Crystal record: Mo2CrWB16 (P-1)

Mo2CrWB16 was derived from MoCrB8 (C2/m; itself made from CrB4 by substitution) by replacing 50% of the Cr by W in an ordered pattern.

Method
VASP relaxed the cell in PBEsol, with PBE PAW potentials (B, Cr_pv, Mo_sv, W_sv), a 520 eV cutoff, Gaussian smearing of 0.1 eV. A copy was also relaxed with the machine-learned potential MACE-MPA-0.

Computing times, on virtual CPUs of a shared server
Method | k-points | One run
PBEsol (VASP) | 8×6×4 | 3.1 min on 6 CPUs
r2SCAN (VASP) | 8×6×4 | 5.1 min on 8 CPUs
MACE-MPA-0 | n/a | under 1 s on 1 CPU
One run is the wall time to compute the 20-atom cell from scratch, at fixed geometry with those k-points, plus any analysis of its bands, orbitals and charges, which differs between methods.

The density of states is a broadened average over interpolated bands, and can be 20% or more from the value at the Fermi level itself. The properties listed below are for a state with no moment on Cr.

Structure
The crystal is triclinic (P-1). Its primitive cell in POSCAR format:
Mo2CrWB16
1.0
1.4589 0.558 -3.718
4.3803 -0.5595 3.7192
-1.4588 -6.956 -3.7156
B W Cr Mo
16 1 1 2
Direct
0.2448 0.6681 0.2711
0.7543 0.1808 0.2725
0.0588 0.6718 0.0793
0.5578 0.1762 0.0821
0.938 0.8211 0.425
0.4387 0.3346 0.4269
0.7509 0.8255 0.2331
0.2435 0.3329 0.2388
0.2491 0.1745 0.7669
0.7565 0.6671 0.7612
0.062 0.1789 0.575
0.5613 0.6654 0.5731
0.9412 0.3282 0.9207
0.4422 0.8238 0.9179
0.7552 0.3319 0.7289
0.2457 0.8192 0.7275
0.5 0 0.5
0 0.5 0.5
0 0 0
0.5 0.5 0

Stability
At 0 K, MACE-MPA-0 finds no imaginary vibration in a supercell of 80 atoms. Its PBEsol energy of mixing from MoCrB8 and MoWB8 in the C2/m structure is +6 meV/atom.

Properties
Formation energy (eV/atom): PBEsol gives −0.216, MACE-MPA-0 gives −0.166
Volume per atom (Å³): PBEsol gives 8.16, MACE-MPA-0 gives 8.35
Bulk modulus (GPa): MACE-MPA-0 gives 281
Density of states within 0.4 eV of E_F (states/eV per atom): PBEsol gives 0.11

It has no band gap in PBEsol, and the states at the Fermi level are mainly B p, Cr d and Mo d.